Relaxed structures: Pd5CuSn2

One point defect at a time was put into Pd5CuSn2: Pd vacancy (site 2 of 3); Pd vacancy (site 3 of 3). The perfect cell has 32 atoms. Its lattice was held, and the atoms relaxed.

Pd5CuSn2 (Pbam), relaxed in r2SCAN:
{"group": "Pbam", "cell": {"a": 5.603, "b": 11.139, "c": 4.025}, "sites": [["Cu", "2c", 0, 0.5, 0], ["Pd", "2a", 0, 0, 0], ["Pd", "4g", 0.0326, 0.2568, 0], ["Pd", "4h", 0.218, 0.6125, 0.5], ["Sn", "4h", 0.2184, 0.8674, 0.5]]}

Pd5CuSn2 (Pbam), relaxed in PBEsol:
{"group": "Pbam", "cell": {"a": 5.568, "b": 11.076, "c": 3.991}, "sites": [["Cu", "2c", 0, 0.5, 0], ["Pd", "2a", 0, 0, 0], ["Pd", "4g", 0.0285, 0.256, 0], ["Pd", "4h", 0.2216, 0.6139, 0.5], ["Sn", "4h", 0.2225, 0.8683, 0.5]]}

A neutral Pd vacancy (site 2 of 3) in Pd5CuSn2 (Pbam), 32-atom cell, relaxed in r2SCAN:
31
Lattice="-5.6031 0 -4.0249 5.6031 0 -4.0249 0 -11.1388 0" pbc="T T T"
Sn 1.558 -7.095 -6.107
Sn -1.615 -4.098 -6.058
Sn 1.206 -1.474 -6.051
Pd 1.623 -9.886 -6.027
Sn -1.155 -9.616 -6.04
Pd -1.187 -6.828 -6.049
Pd 1.181 -4.333 -6.039
Pd -1.585 -1.235 -6.036
Cu -2.789 -11.116 -4.025
Pd 0.022 -11.136 -4.025
Pd 5.571 -11.052 -4.025
Pd 3.089 -8.467 -4.025
Pd -2.628 -8.402 -4.025
Pd 0.235 -8.259 -4.025
Pd -2.83 -5.559 -4.025
Cu -0.02 -5.573 -4.025
Pd 2.748 -5.632 -4.025
Cu 5.587 -5.584 -4.025
Pd -0.21 -2.874 -4.025
Pd 5.404 -2.835 -4.025
Pd -2.995 -2.708 -4.025
Pd 2.592 -2.724 -4.025
Cu 2.823 -0.017 -4.025
Pd 1.623 -9.886 -2.023
Sn -1.155 -9.616 -2.009
Pd -1.187 -6.828 -2.001
Pd 1.181 -4.333 -2.011
Sn -1.615 -4.098 -1.992
Sn 1.206 -1.474 -1.998
Pd -1.585 -1.235 -2.014
Sn 1.558 -7.095 -1.943

A neutral Pd vacancy (site 2 of 3) in Pd5CuSn2 (Pbam), 32-atom cell, relaxed in PBEsol:
31
Lattice="-5.5678 0 -3.9913 5.5678 0 -3.9913 0 -11.0759 0" pbc="T T T"
Sn 1.514 -7.046 -6.059
Pd 1.591 -9.815 -5.975
Sn -1.173 -9.572 -6.007
Pd -1.217 -6.806 -5.997
Pd 1.199 -4.29 -5.989
Sn -1.577 -4.086 -6.003
Sn 1.228 -1.456 -5.996
Pd -1.551 -1.247 -5.986
Cu -2.768 -11.053 -3.991
Pd 0.014 -11.068 -3.991
Pd 5.555 -11.01 -3.991
Pd -2.631 -8.357 -3.991
Pd 3.02 -8.396 -3.991
Pd 0.197 -8.224 -3.991
Pd 2.732 -5.591 -3.991
Cu 5.546 -5.551 -3.991
Pd -2.813 -5.529 -3.991
Cu -0.019 -5.543 -3.991
Pd -0.179 -2.846 -3.991
Pd 5.396 -2.816 -3.991
Pd -2.95 -2.699 -3.991
Pd 2.604 -2.717 -3.991
Cu 2.812 -0.013 -3.991
Pd 1.591 -9.815 -2.008
Sn -1.173 -9.572 -1.975
Pd -1.217 -6.806 -1.986
Pd 1.199 -4.29 -1.994
Sn -1.577 -4.086 -1.979
Sn 1.228 -1.456 -1.987
Pd -1.551 -1.247 -1.997
Sn 1.514 -7.046 -1.923

A neutral Pd vacancy (site 3 of 3) in Pd5CuSn2 (Pbam), 32-atom cell, relaxed in r2SCAN:
31
Lattice="-5.6031 0 -4.0249 5.6031 0 -4.0249 0 -11.1388 0" pbc="T T T"
Cu 0.006 -5.56 -8.017
Pd 1.587 -9.891 -6.037
Sn -1.214 -9.667 -6.037
Sn 1.556 -6.974 -6.037
Pd -1.212 -6.821 -6.037
Sn -1.552 -4.115 -6.037
Sn 1.22 -1.537 -6.037
Pd -1.565 -1.247 -6.037
Cu 0.006 -5.56 -4.058
Pd 2.777 -5.56 -4.056
Pd -0.176 -2.88 -4.055
Cu -2.801 -11.137 -4.031
Cu 2.802 -11.137 -4.018
Pd -2.624 -8.421 -4.032
Pd 2.979 -8.421 -4.018
Pd -5.417 -8.278 -4.028
Pd 0.186 -8.278 -4.022
Pd -2.826 -5.56 -3.994
Pd 5.427 -2.88 -3.995
Pd -2.971 -2.714 -4.019
Pd 2.633 -2.714 -4.031
Pd -5.588 -0.012 -4.033
Pd 0.015 -0.012 -4.017
Pd 1.591 -9.9 -2.012
Sn -1.217 -9.646 -2.012
Sn 1.574 -7.041 -2.012
Pd -1.232 -6.806 -2.012
Pd 1.196 -4.331 -2.012
Sn -1.629 -4.077 -2.012
Sn 1.222 -1.508 -2.012
Pd -1.599 -1.233 -2.012

A neutral Pd vacancy (site 3 of 3) in Pd5CuSn2 (Pbam), 32-atom cell, relaxed in PBEsol:
31
Lattice="-5.5678 0 -3.9913 5.5678 0 -3.9913 0 -11.0759 0" pbc="T T T"
Cu 0 -5.529 -7.966
Pd 1.554 -9.815 -5.987
Sn -1.233 -9.623 -5.987
Sn 1.521 -6.918 -5.987
Pd -1.225 -6.801 -5.987
Sn -1.501 -4.101 -5.987
Sn 1.242 -1.524 -5.987
Pd -1.525 -1.259 -5.987
Cu -2.782 -11.075 -3.998
Cu 2.786 -11.075 -3.984
Pd -2.635 -8.364 -3.998
Pd 2.933 -8.364 -3.984
Pd -5.41 -8.24 -3.993
Pd 0.158 -8.24 -3.989
Pd -2.806 -5.528 -3.97
Cu 0 -5.529 -4.008
Pd 2.761 -5.528 -4.013
Pd -0.146 -2.853 -4.012
Pd 5.422 -2.853 -3.971
Pd -2.922 -2.707 -3.994
Pd 2.645 -2.707 -3.989
Pd -5.551 -0.01 -3.997
Pd 0.016 -0.01 -3.985
Pd 1.554 -9.82 -1.996
Sn -1.238 -9.607 -1.996
Sn 1.536 -6.987 -1.996
Pd -1.257 -6.795 -1.996
Pd 1.219 -4.282 -1.996
Sn -1.599 -4.069 -1.996
Sn 1.244 -1.48 -1.996
Pd -1.565 -1.247 -1.996
